Computed properties of La2Cu2GeSi (P4mm)

This crystal was modelled from La2Ru2GeSi (P4mm) by replacing Ru by Cu.

Structure relaxed by r2SCAN in our DFT code. Relaxed separately: PBEsol (our DFT code).

Computing times, on virtual CPUs of a shared AMD EPYC server
Method | k-points | One run
r2SCAN (our DFT code) | 10×10×6 | 99 s on 1 CPU
PBEsol (our DFT code) | 10×10×6 | 58 s on 1 CPU
r2SCAN+SOC (our DFT code) | 10×10×6 | 2.1 min on 2 CPUs
One run is the wall time to compute the 6-atom cell from scratch, at fixed geometry with those k-points, plus any analysis of its bands, orbitals and charges, which differs between methods.

The plasma energy is the unscreened one, from the bands' slopes on the Fermi surface, which was sampled on a fine grid of its own, and not on the k-mesh. It is not the plasmon's energy, which is shifted by transitions between bands. Among metals that have been measured, Drude fits to optical data mostly come within 10% of such values for simple and noble metals. They are up to about 40% lower for transition metals and their compounds, and lower still for strongly correlated ones. The mean over directions is a root mean square, and can be far from the value in any one direction: here the values in the basal plane and along c differ by a factor of up to 2.3. The resistivity is only the part that phonons cause in a perfect, ordered crystal, by the Boltzmann equation with harmonic phonons and no thermal expansion. In tests, half of 74 compounds measured 1.1 to 2 times r2SCAN's value, or 1.2 to 2.1 times PBEsol's, in part from their defects. A quarter measured more, carbides often several times as much, and a few about a third less than was computed. The mean over directions is the inverse of the mean conductivity, and is near a polycrystal's value.

The crystal is tetragonal (P4mm). Its primitive cell in extended XYZ format, in Å:
6
Lattice="4.3399 0 0 0 4.3399 0 0 0 6.848" pbc="T T T"
Si 2.17 2.17 6.028
Ge 0 0 3.279
Cu 2.17 0 4.733
Cu 0 2.17 4.733
La 0 0 6.771
La 2.17 2.17 2.62

Formation energy (eV/atom): r2SCAN gives −0.636, PBEsol gives −0.605
Volume per atom (Å³): r2SCAN gives 21.50, PBEsol gives 20.60
Resistivity from phonons at 300 K (mean over directions), in μΩ cm: r2SCAN gives 66.8, PBEsol gives 64.8
Drude plasma energy (mean over directions), in eV: r2SCAN gives 2.26, PBEsol gives 2.60

It has no band gap in r2SCAN. LDA in the program GPAW has no result, as it didn't converge within the allowed steps.

At 0 K, r2SCAN finds no imaginary vibration in a supercell of 108 atoms.